Crystal record: La2BiAlO6 (R-3)

La2BiAlO6 was modelled from La2ScAlO6 (R-3; itself made from LaAlO3 by substitution) by replacing Sc by Bi.

How was it computed?
We optimised the atoms and lattice with plane-wave PBE in VASP, keeping the symmetry. We then ran the hybrid PBE0 (VASP) on the result. For comparison we relaxed it with the machine-learned potential SevenNet-l3i5.

Computing times, on virtual CPUs of a shared server
Method | k-points | One run
PBE (VASP) | 7×7×7 | 2.9 min on 4 CPUs
PBE0 (VASP) | 4×4×4 | 18 min on 16 CPUs
SevenNet-l3i5 | n/a | under 1 s on 1 CPU
One run is the wall time to compute the 10-atom cell from scratch, at fixed geometry with those k-points, plus any analysis of its bands, orbitals and charges, which differs between methods.

Spin-orbit coupling is left out of the properties listed below, though the crystal holds Bi. In PBE, the valence edge lies off the points of symmetry and was only roughly located, which at times puts the hole mass 10% or more off.

What does the calculation predict?
Property | Method and value
Band gap (eV) | PBE gives 2.00, PBE0 gives 3.68
Formation energy (eV/atom) | PBE gives −2.699, SevenNet-l3i5 gives −2.689
Volume per atom (Å³) | PBE gives 14.15, SevenNet-l3i5 gives 14.11
Bulk modulus (GPa) | SevenNet-l3i5 gives 111
Harmonic-mean electron mass (m_e) | PBE gives 0.879
Harmonic-mean hole mass (m_e) | PBE gives 2.03

In PBE the gap is indirect; the valence edge is mainly O p; the conduction edge is mainly Bi p, La d and O p. PBE in the program GPAW has no result, as it didn't converge within the allowed steps. LDA in the program GPAW has no result, as it didn't converge within the allowed steps.

What is known of its stability?
At 0 K, SevenNet-l3i5 finds no imaginary vibration in a supercell of 80 atoms.

Where are the atoms?
The crystal is trigonal (R-3). Its primitive cell in fractional coordinates:
a, b, c = 5.746, 5.746, 5.746 Å; α, β, γ = 62.45°, 62.45°, 62.45°
O 0.8796 0.2005 0.6713
O 0.2005 0.6713 0.8796
O 0.6713 0.8796 0.2005
O 0.1204 0.7995 0.3287
O 0.3287 0.1204 0.7995
O 0.7995 0.3287 0.1204
Al 0 0 0
Bi 0.5 0.5 0.5
La 0.2343 0.2343 0.2343
La 0.7657 0.7657 0.7657